Relaxed structures: K2AuI5

In K2AuI5, a fraction x of the I atoms was replaced by Br. Every composition used one cell of 8 atoms with 5 of these sites, and the atoms and the lattice relaxed.

K2AuI5 (C2/m), relaxed in PBEsol (VASP):
{"group": "C2/m", "cell": {"a": 10.418, "b": 9.195, "c": 8.167, "beta": 123.05}, "sites": [["Au", "2a", 0, 0, 0], ["I", "2d", 0, 0.5, 0.5], ["I", "8j", 0.0095, 0.2054, 0.7767], ["K", "4i", 0.2495, 0, 0.6628]]}

K2AuI5 (C2/m), relaxed in r2SCAN (VASP):
{"group": "C2/m", "cell": {"a": 10.384, "b": 9.484, "c": 8.31, "beta": 122.61}, "sites": [["Au", "2a", 0, 0, 0], ["I", "2d", 0, 0.5, 0.5], ["I", "8j", 0.0076, 0.2, 0.7774], ["K", "4i", 0.2484, 0.5, 0.3382]]}

K2AuI3Br2 (P-1), relaxed in PBEsol (VASP):
{"group": "P-1", "cell": {"a": 6.625, "b": 7.063, "c": 7.537, "alpha": 106.97, "beta": 113.45, "gamma": 97.27}, "sites": [["Au", "1a", 0, 0, 0], ["Br", "2i", 0.0676, 0.8095, 0.2358], ["I", "1g", 0, 0.5, 0.5], ["I", "2i", 0.4409, 0.2238, 0.2166], ["K", "2i", 0.3957, 0.2249, 0.6858]]}

K2AuI2Br3 (P1), relaxed in PBEsol (VASP):
8
Lattice="4.9894 -4.3026 -0.2298 5.1951 4.535 -0.0367 -4.3089 0.0554 6.4987" pbc="T T T"
I 4.015 -2.348 1.213
Br 4.114 2.885 1.408
K 6.243 0.316 2.022
I 2.833 0.095 2.894
K -0.359 -0.054 4.485
Br 1.826 -2.564 4.839
Br 1.838 2.698 4.964
Au -4.254 0.035 6.486

K2AuI2Br3 (P1), relaxed in r2SCAN (VASP):
8
Lattice="4.9588 -4.4191 -0.2512 5.2151 4.7183 -0.0454 -4.3211 0.0408 6.5677" pbc="T T T"
I 4.013 -2.414 1.214
Br 4.117 3.093 1.434
K 6.217 0.402 2.004
I 2.846 0.078 2.886
K -0.339 -0.087 4.528
Br 1.794 -2.709 4.879
Br 1.798 2.838 5.007
Au -4.281 0.03 6.563

K2AuIBr4 (C2/m), relaxed in PBEsol (VASP):
{"group": "C2/m", "cell": {"a": 10.126, "b": 8.628, "c": 7.716, "beta": 126.12}, "sites": [["Au", "2a", 0, 0, 0], ["Br", "8j", 0.0077, 0.2038, 0.7792], ["I", "2d", 0, 0.5, 0.5], ["K", "4i", 0.2483, 0.5, 0.3157]]}

K2AuIBr4 (C2/m), relaxed in r2SCAN (VASP):
{"group": "C2/m", "cell": {"a": 10.095, "b": 8.903, "c": 7.788, "beta": 126.05}, "sites": [["Au", "2a", 0, 0, 0], ["Br", "8j", 0.0067, 0.1981, 0.7796], ["I", "2d", 0, 0.5, 0.5], ["K", "4i", 0.2457, 0.5, 0.3152]]}

K2AuBr5 (C2/m), relaxed in PBEsol (VASP):
{"group": "C2/m", "cell": {"a": 9.782, "b": 8.53, "c": 7.529, "beta": 122.4}, "sites": [["Au", "2a", 0, 0, 0], ["Br", "2d", 0, 0.5, 0.5], ["Br", "8j", 0.012, 0.2051, 0.7774], ["K", "4i", 0.2456, 0.5, 0.3353]]}

K2AuBr5 (C2/m), relaxed in r2SCAN (VASP):
{"group": "C2/m", "cell": {"a": 9.704, "b": 8.792, "c": 7.627, "beta": 122.97}, "sites": [["Au", "2a", 0, 0, 0], ["Br", "2d", 0, 0.5, 0.5], ["Br", "8j", 0.0108, 0.1995, 0.7784], ["K", "4i", 0.2413, 0.5, 0.3321]]}
